Crystal record: NiAgAl6 (P-6m2)

NiAgAl6 was derived from IrAgAl6 (P-6m2; itself made from IrAl3 by substitution) by replacing Ir by Ni.

Method
PBE: plane-wave DFT (VASP), gave the structure
PET-OMat-S: machine-learned potential, relaxed for itself

Computing times, on virtual CPUs of a shared server
Method | k-points | One run
PBE (VASP) | 9×9×5 | 62 s on 1 CPU
r2SCAN (VASP) | 9×9×5 | 3.3 min on 2 CPUs
PET-OMat-S | n/a | under 1 s on 1 CPU
One run is the wall time to compute the 8-atom cell from scratch, at fixed geometry with those k-points, plus any analysis of its bands, orbitals and charges, which differs between methods.

A machine-learned potential finds that this structure, once disturbed, distorts and gains at least 118 meV per atom. The density of states is a broadened average over interpolated bands, and can be 20% or more from the value at the Fermi level itself. The properties listed below are for a state with no moment on Ni.

Structure
{"space_group": "P-6m2 (No. 187)", "abc_angstrom": [4.338, 4.338, 8.139], "angles": [90, 90, 120], "sites": [["Al", "1c", 0.3333, 0.6667, 0], ["Al", "1d", 0.3333, 0.6667, 0.5], ["Al", "2i", 0.6667, 0.3333, 0.3371], ["Al", "2g", 0, 0, 0.1906], ["Ag", "1e", 0.6667, 0.3333, 0], ["Ni", "1b", 0, 0, 0.5]]}

Properties
Property | PBE | PET-OMat-S
Formation energy (eV/atom) | −0.017 | −0.031
Volume per atom (Å³) | 16.58 | 16.41
Density of states at E_F (states/eV per atom) | 0.46 | n/a

It has no band gap in PBE, and the states at the Fermi level are mainly Ni d and Al s. With 12×12×6 k-points in place of 9×9×5, PBE gives a density of states at E_F of 0.52 states/eV per atom.

Stability
At 0 K, PET-OMat-S finds it unstable against strain.